Trigonal Ta3Mo3Co7 from first principles

This crystal was built from Nb3Mo3Co7 (R3m; itself made from Mo6Co7 by substitution) by replacing Nb by Ta.

Method
LDA: plane-wave DFT, gave the structure
MACE-MPA-0: machine-learned potential, relaxed for itself
r2SCAN: meta-GGA DFT, relaxed for itself

Computing times, on virtual CPUs of a shared Intel Xeon (Granite Rapids) server
Method | k-points | One run
LDA | 8×8×8 | 80 s on 6 CPUs
r2SCAN | 8×8×8 | 3.5 min on 2 CPUs
MACE-MPA-0 | n/a | under 1 s on 1 CPU
One run is the wall time to compute the 13-atom cell from scratch, at fixed geometry with those k-points, plus any analysis of its bands, orbitals and charges, which differs between methods.

The density of states is a broadened average over interpolated bands, and can be 20% or more from the value at the Fermi level itself. The properties listed below are for a state with no moment on Co.

Properties
Formation energy (eV/atom): LDA gives −0.246, MACE-MPA-0 gives −0.178, r2SCAN gives −0.043
Volume per atom (Å³): LDA gives 12.40, MACE-MPA-0 gives 13.06, r2SCAN gives 12.86
Bulk modulus (GPa): MACE-MPA-0 gives 224
Density of states within 0.4 eV of E_F (states/eV per atom): LDA gives 1.09, r2SCAN gives 1.04

It has no band gap in LDA.

Stability
At 0 K, MACE-MPA-0 finds no imaginary vibration in a supercell of 52 atoms.

Structure
The crystal is trigonal (R3m). Its primitive cell in extended XYZ format, in Å:
13
Lattice="0 -4.0754 -2.3529 0 4.0754 -2.3529 8.4025 1.3585 2.3529" pbc="T T T"
Co 1.93 2.72 -2.353
Co 6.478 0.679 1.176
Co 0.01 0 0
Co 1.93 0.678 -3.532
Co 6.478 -1.357 0
Co 6.478 0.679 -1.176
Co 1.93 0.678 -1.174
Ta 0.373 -1.358 -2.353
Ta 4.241 1.358 -2.353
Ta 8.009 2.717 0
Mo 4.157 0 0
Mo 5.396 2.717 0
Mo 3.004 -1.358 -2.353